Relaxed structures: GaAs

In GaAs at 3 GPa, every As atom was replaced by P or Sb. Each began in the structure of GaAs, and the atoms and the lattice relaxed at 3 GPa within its symmetry.

GaP (F-43m), at 3 GPa, relaxed in PBEsol (VASP):
{"group": "F-43m", "cell": {"a": 5.377}, "sites": [["Ga", "4a", 0, 0, 0], ["P", "4d", 0.25, 0.25, 0.75]]}
